Relaxed structures: Au2Ag2SnBi

One point defect at a time was put into Au2Ag2SnBi: Bi vacancy; Sn-on-Bi antisite; Au-on-Bi antisite. The perfect cell has 30 atoms. Its lattice was held, and the atoms relaxed.

Au2Ag2SnBi (I4mm), relaxed in r2SCAN:
{"group": "I4mm", "cell": {"a": 4.182, "c": 14.591}, "sites": [["Ag", "4b", 0, 0.5, 0.4984], ["Au", "2a", 0, 0, 0.1377], ["Au", "2a", 0, 0, 0.8653], ["Bi", "2a", 0, 0, 0.6683], ["Sn", "2a", 0, 0, 0.332]]}

Au2Ag2SnBi (I4mm), relaxed in PBEsol:
{"group": "I4mm", "cell": {"a": 4.135, "c": 14.473}, "sites": [["Ag", "4b", 0, 0.5, 0.4986], ["Au", "2a", 0, 0, 0.1356], ["Au", "2a", 0, 0, 0.8665], ["Bi", "2a", 0, 0, 0.6693], ["Sn", "2a", 0, 0, 0.3314]]}

A neutral Bi vacancy in Au2Ag2SnBi (I4mm), 30-atom cell, relaxed in r2SCAN:
{"group": "I4", "cell": {"a": 9.351, "c": 14.591}, "sites": [["Ag", "4b", 0, 0.5, 0.1975], ["Ag", "8c", 0.0979, 0.2027, 0.2], ["Ag", "8c", 0.0997, 0.1953, 0.7003], ["Au", "2a", 0, 0, 0.0648], ["Au", "2a", 0, 0, 0.3372], ["Au", "8c", 0.0958, 0.7016, 0.566], ["Au", "8c", 0.0968, 0.7036, 0.837], ["Bi", "8c", 0.1132, 0.6963, 0.3691], ["Sn", "2a", 0, 0, 0.5322], ["Sn", "8c", 0.0947, 0.7113, 0.0278]]}

A neutral Bi vacancy in Au2Ag2SnBi (I4mm), 30-atom cell, relaxed in PBEsol:
{"group": "I4", "cell": {"a": 9.247, "c": 14.473}, "sites": [["Ag", "4b", 0, 0.5, 0.1973], ["Ag", "8c", 0.0988, 0.2018, 0.1988], ["Ag", "8c", 0.1, 0.1959, 0.7017], ["Au", "2a", 0, 0, 0.0649], ["Au", "2a", 0, 0, 0.3346], ["Au", "8c", 0.0956, 0.7025, 0.5675], ["Au", "8c", 0.0976, 0.7011, 0.8354], ["Bi", "8c", 0.1082, 0.6982, 0.3703], ["Sn", "2a", 0, 0, 0.5309], ["Sn", "8c", 0.0961, 0.7092, 0.0276]]}

A neutral Sn-on-Bi antisite in Au2Ag2SnBi (I4mm), 30-atom cell, relaxed in r2SCAN:
{"group": "I4", "cell": {"a": 9.351, "c": 14.591}, "sites": [["Ag", "4b", 0, 0.5, 0.2011], ["Ag", "8c", 0.0996, 0.199, 0.1975], ["Ag", "8c", 0.0997, 0.1995, 0.6986], ["Au", "2a", 0, 0, 0.058], ["Au", "2a", 0, 0, 0.3376], ["Au", "8c", 0.0989, 0.6993, 0.5656], ["Au", "8c", 0.0994, 0.7097, 0.8389], ["Bi", "8c", 0.0979, 0.6985, 0.368], ["Sn", "2a", 0, 0, 0.5318], ["Sn", "2a", 0, 0, 0.8675], ["Sn", "8c", 0.1006, 0.7009, 0.0321]]}

A neutral Sn-on-Bi antisite in Au2Ag2SnBi (I4mm), 30-atom cell, relaxed in PBEsol:
{"group": "I4", "cell": {"a": 9.247, "c": 14.473}, "sites": [["Ag", "4b", 0, 0.5, 0.2017], ["Ag", "8c", 0.0995, 0.1992, 0.198], ["Ag", "8c", 0.0998, 0.1998, 0.6983], ["Au", "2a", 0, 0, 0.06], ["Au", "2a", 0, 0, 0.3356], ["Au", "8c", 0.0991, 0.6982, 0.567], ["Au", "8c", 0.0994, 0.7094, 0.8365], ["Bi", "8c", 0.0974, 0.6987, 0.3693], ["Sn", "2a", 0, 0, 0.5312], ["Sn", "2a", 0, 0, 0.8684], ["Sn", "8c", 0.1011, 0.7009, 0.0313]]}

A neutral Au-on-Bi antisite in Au2Ag2SnBi (I4mm), 30-atom cell, relaxed in r2SCAN:
{"group": "I4", "cell": {"a": 9.351, "c": 14.591}, "sites": [["Ag", "4b", 0, 0.5, 0.2013], ["Ag", "8c", 0.0987, 0.1992, 0.1972], ["Ag", "8c", 0.0997, 0.197, 0.7008], ["Au", "2a", 0, 0, 0.0515], ["Au", "2a", 0, 0, 0.3372], ["Au", "2a", 0, 0, 0.8522], ["Au", "8c", 0.0966, 0.6996, 0.5662], ["Au", "8c", 0.0985, 0.7099, 0.8411], ["Bi", "8c", 0.0982, 0.6977, 0.3686], ["Sn", "2a", 0, 0, 0.5316], ["Sn", "8c", 0.1, 0.706, 0.0324]]}

A neutral Au-on-Bi antisite in Au2Ag2SnBi (I4mm), 30-atom cell, relaxed in PBEsol:
{"group": "I4", "cell": {"a": 9.247, "c": 14.473}, "sites": [["Ag", "4b", 0, 0.5, 0.2024], ["Ag", "8c", 0.0993, 0.1986, 0.1972], ["Ag", "8c", 0.0996, 0.1972, 0.7004], ["Au", "2a", 0, 0, 0.0527], ["Au", "2a", 0, 0, 0.3354], ["Au", "2a", 0, 0, 0.8549], ["Au", "8c", 0.0969, 0.6984, 0.5675], ["Au", "8c", 0.0986, 0.7108, 0.8389], ["Bi", "8c", 0.0963, 0.6979, 0.3695], ["Sn", "2a", 0, 0, 0.5314], ["Sn", "8c", 0.1004, 0.7051, 0.0316]]}
